Relaxed structures: Sn3Si2

Biaxial strain was applied to Sn3Si2 in the (0001) plane. Positive strain is tensile. Indices refer to the conventional cell of the ordered crystal (R-3m). On the cubic axes of the simpler crystal in which Si and Sn aren't told apart, (0001) is of the type {111}. The atoms and the rest of the lattice relaxed, so that the only stress is the imposed one.

Sn3Si2 (R-3m), relaxed in r2SCAN (VASP):
{"group": "R-3m", "cell": {"a": 4.327, "c": 53.114}, "sites": [["Si", "6c", 0, 0, 0.274], ["Si", "6c", 0, 0, 0.4779], ["Sn", "6c", 0, 0, 0.0752], ["Sn", "6c", 0, 0, 0.1288], ["Sn", "6c", 0, 0, 0.3227]]}

Sn3Si2 (R-3m), relaxed in vdW-DF3-opt1 (Quantum ESPRESSO):
{"group": "R-3m", "cell": {"a": 4.335, "c": 53.214}, "sites": [["Si", "6c", 0, 0, 0.2738], ["Si", "6c", 0, 0, 0.4778], ["Sn", "6c", 0, 0, 0.0753], ["Sn", "6c", 0, 0, 0.1288], ["Sn", "6c", 0, 0, 0.3226]]}

Sn3Si2 (R-3m), relaxed in vdW-DF-C09 (SIESTA):
{"group": "R-3m", "cell": {"a": 4.348, "c": 53.442}, "sites": [["Si", "6c", 0, 0, 0.2737], ["Si", "6c", 0, 0, 0.4778], ["Sn", "6c", 0, 0, 0.0754], ["Sn", "6c", 0, 0, 0.1287], ["Sn", "6c", 0, 0, 0.3226]]}

Sn3Si2 (R-3m), -2% biaxial strain in the (0001) plane, relaxed in r2SCAN (VASP):
{"group": "R-3m", "cell": {"a": 4.241, "c": 53.66}, "sites": [["Si", "6c", 0, 0, 0.2742], ["Si", "6c", 0, 0, 0.4781], ["Sn", "6c", 0, 0, 0.0755], ["Sn", "6c", 0, 0, 0.1285], ["Sn", "6c", 0, 0, 0.3223]]}

Sn3Si2 (R-3m), -2% biaxial strain in the (0001) plane, relaxed in PBEsol (VASP):
{"group": "R-3m", "cell": {"a": 4.226, "c": 53.575}, "sites": [["Si", "6c", 0, 0, 0.274], ["Si", "6c", 0, 0, 0.4781], ["Sn", "6c", 0, 0, 0.0756], ["Sn", "6c", 0, 0, 0.1285], ["Sn", "6c", 0, 0, 0.3221]]}

Sn3Si2 (R-3m), -2% biaxial strain in the (0001) plane, relaxed in vdW-DF-C09 (SIESTA):
{"group": "R-3m", "cell": {"a": 4.261, "c": 54.113}, "sites": [["Si", "6c", 0, 0, 0.274], ["Si", "6c", 0, 0, 0.4781], ["Sn", "6c", 0, 0, 0.0758], ["Sn", "6c", 0, 0, 0.1285], ["Sn", "6c", 0, 0, 0.3221]]}

Sn3Si2 (R-3m), -1% biaxial strain in the (0001) plane, relaxed in r2SCAN (VASP):
{"group": "R-3m", "cell": {"a": 4.284, "c": 53.362}, "sites": [["Si", "6c", 0, 0, 0.2741], ["Si", "6c", 0, 0, 0.478], ["Sn", "6c", 0, 0, 0.0753], ["Sn", "6c", 0, 0, 0.1286], ["Sn", "6c", 0, 0, 0.3225]]}

Sn3Si2 (R-3m), -1% biaxial strain in the (0001) plane, relaxed in PBEsol (VASP):
{"group": "R-3m", "cell": {"a": 4.269, "c": 53.235}, "sites": [["Si", "6c", 0, 0, 0.2739], ["Si", "6c", 0, 0, 0.478], ["Sn", "6c", 0, 0, 0.0755], ["Sn", "6c", 0, 0, 0.1287], ["Sn", "6c", 0, 0, 0.3223]]}

Sn3Si2 (R-3m), -1% biaxial strain in the (0001) plane, relaxed in vdW-DF-C09 (SIESTA):
{"group": "R-3m", "cell": {"a": 4.305, "c": 53.762}, "sites": [["Si", "6c", 0, 0, 0.2739], ["Si", "6c", 0, 0, 0.478], ["Sn", "6c", 0, 0, 0.0756], ["Sn", "6c", 0, 0, 0.1286], ["Sn", "6c", 0, 0, 0.3223]]}

Sn3Si2 (R-3m), +1% biaxial strain in the (0001) plane, relaxed in r2SCAN (VASP):
{"group": "R-3m", "cell": {"a": 4.371, "c": 52.89}, "sites": [["Si", "6c", 0, 0, 0.2739], ["Si", "6c", 0, 0, 0.4778], ["Sn", "6c", 0, 0, 0.075], ["Sn", "6c", 0, 0, 0.1289], ["Sn", "6c", 0, 0, 0.3229]]}

Sn3Si2 (R-3m), +1% biaxial strain in the (0001) plane, relaxed in PBEsol (VASP):
{"group": "R-3m", "cell": {"a": 4.355, "c": 52.667}, "sites": [["Si", "6c", 0, 0, 0.2737], ["Si", "6c", 0, 0, 0.4777], ["Sn", "6c", 0, 0, 0.0751], ["Sn", "6c", 0, 0, 0.129], ["Sn", "6c", 0, 0, 0.3228]]}

Sn3Si2 (R-3m), +1% biaxial strain in the (0001) plane, relaxed in vdW-DF-C09 (SIESTA):
{"group": "R-3m", "cell": {"a": 4.392, "c": 53.155}, "sites": [["Si", "6c", 0, 0, 0.2736], ["Si", "6c", 0, 0, 0.4776], ["Sn", "6c", 0, 0, 0.0752], ["Sn", "6c", 0, 0, 0.1289], ["Sn", "6c", 0, 0, 0.3228]]}

Sn3Si2 (R-3m), +2% biaxial strain in the (0001) plane, relaxed in r2SCAN (VASP):
{"group": "R-3m", "cell": {"a": 4.414, "c": 52.677}, "sites": [["Si", "6c", 0, 0, 0.2738], ["Si", "6c", 0, 0, 0.4777], ["Sn", "6c", 0, 0, 0.0749], ["Sn", "6c", 0, 0, 0.129], ["Sn", "6c", 0, 0, 0.3231]]}

Sn3Si2 (R-3m), +2% biaxial strain in the (0001) plane, relaxed in PBEsol (VASP):
{"group": "R-3m", "cell": {"a": 4.399, "c": 52.417}, "sites": [["Si", "6c", 0, 0, 0.2736], ["Si", "6c", 0, 0, 0.4776], ["Sn", "6c", 0, 0, 0.0749], ["Sn", "6c", 0, 0, 0.1291], ["Sn", "6c", 0, 0, 0.323]]}

Sn3Si2 (R-3m), +2% biaxial strain in the (0001) plane, relaxed in vdW-DF3-opt1 (Quantum ESPRESSO):
{"group": "R-3m", "cell": {"a": 4.421, "c": 52.683}, "sites": [["Si", "6c", 0, 0, 0.2736], ["Si", "6c", 0, 0, 0.4776], ["Sn", "6c", 0, 0, 0.0749], ["Sn", "6c", 0, 0, 0.1291], ["Sn", "6c", 0, 0, 0.323]]}

Sn3Si2 (R-3m), +2% biaxial strain in the (0001) plane, relaxed in vdW-DF-C09 (SIESTA):
{"group": "R-3m", "cell": {"a": 4.435, "c": 52.895}, "sites": [["Si", "6c", 0, 0, 0.2736], ["Si", "6c", 0, 0, 0.4775], ["Sn", "6c", 0, 0, 0.075], ["Sn", "6c", 0, 0, 0.129], ["Sn", "6c", 0, 0, 0.323]]}

Sn3Si2 (R-3m), +2% biaxial strain in the (0001) plane, other dimensions held, relaxed in r2SCAN (VASP):
{"group": "R-3m", "cell": {"a": 4.414, "c": 53.113}, "sites": [["Si", "6c", 0, 0, 0.2739], ["Si", "6c", 0, 0, 0.4778], ["Sn", "6c", 0, 0, 0.075], ["Sn", "6c", 0, 0, 0.129], ["Sn", "6c", 0, 0, 0.323]]}

Sn3Si2 (R-3m), +2% biaxial strain in the (0001) plane, other dimensions held, relaxed in PBEsol (VASP):
{"group": "R-3m", "cell": {"a": 4.399, "c": 52.942}, "sites": [["Si", "6c", 0, 0, 0.2737], ["Si", "6c", 0, 0, 0.4777], ["Sn", "6c", 0, 0, 0.075], ["Sn", "6c", 0, 0, 0.129], ["Sn", "6c", 0, 0, 0.3229]]}

Sn3Si2 (R-3m), +2% biaxial strain in the (0001) plane, other dimensions held, relaxed in vdW-DF-C09 (SIESTA):
{"group": "R-3m", "cell": {"a": 4.435, "c": 53.447}, "sites": [["Si", "6c", 0, 0, 0.2737], ["Si", "6c", 0, 0, 0.4777], ["Sn", "6c", 0, 0, 0.0751], ["Sn", "6c", 0, 0, 0.1289], ["Sn", "6c", 0, 0, 0.3229]]}
